Relaxed structures: Li2TaNbS6

In Li2TaNbS6, a fraction x of the Li atoms was replaced by Na. Every composition used one cell of 10 atoms with 2 of these sites, and the atoms and the lattice relaxed.

NaLiTaNbS6 (R3), relaxed in PBE (GPAW):
{"group": "R3", "cell": {"a": 6.523, "c": 16.929}, "sites": [["Li", "3a", 0, 0, 0.2115], ["Na", "3a", 0, 0, 0.7272], ["Nb", "3a", 0, 0, 0.999], ["S", "9b", 0.0001, 0.3754, 0.2678], ["S", "9b", 0.0073, 0.6035, 0.7706], ["Ta", "3a", 0, 0, 0.5032]]}

Na2TaNbS6 (R3), unstable to distortion according to a learned potential, relaxed in PBE (GPAW):
{"group": "R3", "cell": {"a": 6.697, "c": 16.828}, "sites": [["Na", "3a", 0, 0, 0.2346], ["Na", "3a", 0, 0, 0.7377], ["Nb", "3a", 0, 0, 0.9952], ["S", "9b", 0.004, 0.5941, 0.7658], ["S", "9b", 0.0041, 0.4127, 0.265], ["Ta", "3a", 0, 0, 0.4964]]}
